Relaxed structures: YSc5N6

One point defect at a time was put into YSc5N6: N vacancy (next to 5 Sc and 1 Y); N vacancy (next to 6 Sc). The perfect cell has 36 atoms. Its lattice was held, and the atoms relaxed.

YSc5N6 (C2/m), relaxed in r2SCAN (VASP):
{"group": "C2/m", "cell": {"a": 10.736, "b": 3.237, "c": 9.168, "beta": 115.16}, "sites": [["N", "4i", 0.002, 0.5, 0.2584], ["N", "4i", 0.1669, 0, 0.5822], ["N", "4i", 0.1759, 0, 0.0903], ["Sc", "2d", 0, 0.5, 0.5], ["Sc", "4i", 0.1665, 0, 0.8277], ["Sc", "4i", 0.1682, 0, 0.3386], ["Y", "2b", 0, 0.5, 0]]}

A neutral N vacancy (next to 5 Sc and 1 Y) in YSc5N6 (C2/m), 36-atom cell, relaxed in r2SCAN (VASP):
35
Lattice="-5.3682 -4.8554 -0.0019 -5.3682 4.8554 -0.0019 3.9012 0 -8.2965" pbc="T T T"
N 0.062 -1.616 -7.539
N -5.271 0 -7.547
N 0.062 1.616 -7.539
Sc -3.967 -1.683 -6.919
Sc 1.441 0 -6.861
Sc -3.967 1.683 -6.919
N -2.452 -3.222 -6.158
N -2.452 3.222 -6.158
Sc -0.916 -1.688 -5.456
Sc -6.337 0 -5.496
Sc -0.916 1.688 -5.456
N -4.884 -1.613 -4.839
N 0.46 0 -4.843
N -4.884 1.613 -4.839
Sc -3.399 -3.235 -4.147
Sc -3.445 0 -4.088
Sc -3.399 3.235 -4.147
N -1.954 -1.611 -3.482
N -7.315 0 -3.47
N -1.954 1.611 -3.482
Sc -5.864 -1.623 -2.799
Sc -0.483 0 -2.817
Sc -5.864 1.623 -2.799
N -4.382 -3.234 -2.145
N -4.387 0 -2.14
N -4.382 3.234 -2.145
Sc -2.91 -1.623 -1.435
Sc -8.291 0 -1.431
Sc -2.91 1.623 -1.435
N -1.544 0 -0.75
N -6.904 -1.617 -0.739
N -6.904 1.617 -0.739
Y -5.383 -3.243 -0.007
Y -5.359 0 -0.036
Y -5.383 3.243 -0.007

A neutral N vacancy (next to 5 Sc and 1 Y) in YSc5N6 (C2/m), 36-atom cell, relaxed in LDA (VASP):
35
Lattice="-5.2805 -4.7768 -0.0019 -5.2805 4.7768 -0.0019 3.8374 0 -8.1616" pbc="T T T"
N 0.067 -1.592 -7.414
N -5.176 0 -7.423
N 0.067 1.592 -7.414
Sc -3.896 -1.658 -6.809
Sc -3.896 1.658 -6.809
Sc 1.425 0 -6.75
N -2.409 -3.168 -6.056
N -2.409 3.168 -6.056
Sc -0.894 -1.663 -5.368
Sc -6.228 0 -5.407
Sc -0.894 1.663 -5.368
N -4.802 -1.588 -4.76
N 0.453 0 -4.766
N -4.802 1.588 -4.76
Sc -3.342 -3.182 -4.08
Sc -3.342 3.182 -4.08
Sc -3.387 0 -4.021
N -1.925 -1.584 -3.426
N -7.198 0 -3.414
N -1.925 1.584 -3.426
Sc -5.771 -1.596 -2.751
Sc -0.48 0 -2.771
Sc -5.771 1.596 -2.751
N -4.313 -3.181 -2.113
N -4.318 0 -2.104
N -4.313 3.181 -2.113
Sc -2.871 -1.596 -1.411
Sc -8.163 0 -1.409
Sc -2.871 1.596 -1.411
N -6.796 -1.591 -0.728
N -1.524 0 -0.739
N -6.796 1.591 -0.728
Y -5.295 -3.191 -0.008
Y -5.276 0 -0.031
Y -5.295 3.191 -0.008

A neutral N vacancy (next to 6 Sc) in YSc5N6 (C2/m), 36-atom cell, relaxed in r2SCAN (VASP):
35
Lattice="-5.3682 -4.8554 -0.0019 -5.3682 4.8554 -0.0019 3.9012 0 -8.2965" pbc="T T T"
Y -1.477 0 -8.295
N 0.076 -1.608 -7.535
N -5.298 0 -7.549
N 0.076 1.608 -7.535
Sc 1.481 0 -6.966
Sc -3.934 -1.619 -6.872
Sc -3.934 1.619 -6.872
N -2.452 -3.237 -6.15
N -2.452 3.237 -6.15
N -2.433 0 -6.143
Sc -1.032 -1.678 -5.521
Sc -6.353 0 -5.489
Sc -1.032 1.678 -5.521
N -4.889 -1.634 -4.833
N -4.889 1.634 -4.833
Sc -3.414 0 -4.153
Sc -3.365 -3.179 -4.117
Sc -3.365 3.179 -4.117
N -1.948 -1.617 -3.472
N -7.333 0 -3.479
N -1.948 1.617 -3.472
Sc -5.84 -1.618 -2.809
Sc -5.84 1.618 -2.809
Sc -0.527 0 -2.731
N -4.391 -3.247 -2.16
N -4.391 3.247 -2.16
N -4.384 0 -2.145
Sc -2.921 -1.629 -1.421
Sc -8.276 0 -1.437
Sc -2.921 1.629 -1.421
N -6.908 -1.622 -0.751
N -6.908 1.622 -0.751
N -1.536 0 -0.746
Y -5.355 -3.228 -0.007
Y -5.355 3.228 -0.007

A neutral N vacancy (next to 6 Sc) in YSc5N6 (C2/m), 36-atom cell, relaxed in LDA (VASP):
35
Lattice="-5.2805 -4.7768 -0.0019 -5.2805 4.7768 -0.0019 3.8374 0 -8.1616" pbc="T T T"
Y -1.453 0 -8.16
N 0.082 -1.581 -7.409
N -5.206 0 -7.425
N 0.082 1.581 -7.409
Sc 1.463 0 -6.854
Sc -3.862 -1.592 -6.762
Sc -3.862 1.592 -6.762
N -2.408 -3.182 -6.047
N -2.39 0 -6.041
N -2.408 3.182 -6.047
Sc -1.012 -1.654 -5.433
Sc -6.245 0 -5.4
Sc -1.012 1.654 -5.433
N -4.807 -1.609 -4.754
N -4.807 1.609 -4.754
Sc -3.357 0 -4.085
Sc -3.308 -3.124 -4.049
Sc -3.308 3.124 -4.049
N -1.92 -1.592 -3.417
N -7.217 0 -3.423
N -1.92 1.592 -3.417
Sc -5.748 -1.591 -2.761
Sc -5.748 1.591 -2.761
Sc -0.522 0 -2.685
N -4.324 -3.195 -2.129
N -4.314 0 -2.112
N -4.324 3.195 -2.129
Sc -2.88 -1.601 -1.397
Sc -8.148 0 -1.413
Sc -2.88 1.601 -1.397
N -6.801 -1.596 -0.74
N -1.516 0 -0.736
N -6.801 1.596 -0.74
Y -5.268 -3.176 -0.007
Y -5.268 3.176 -0.007
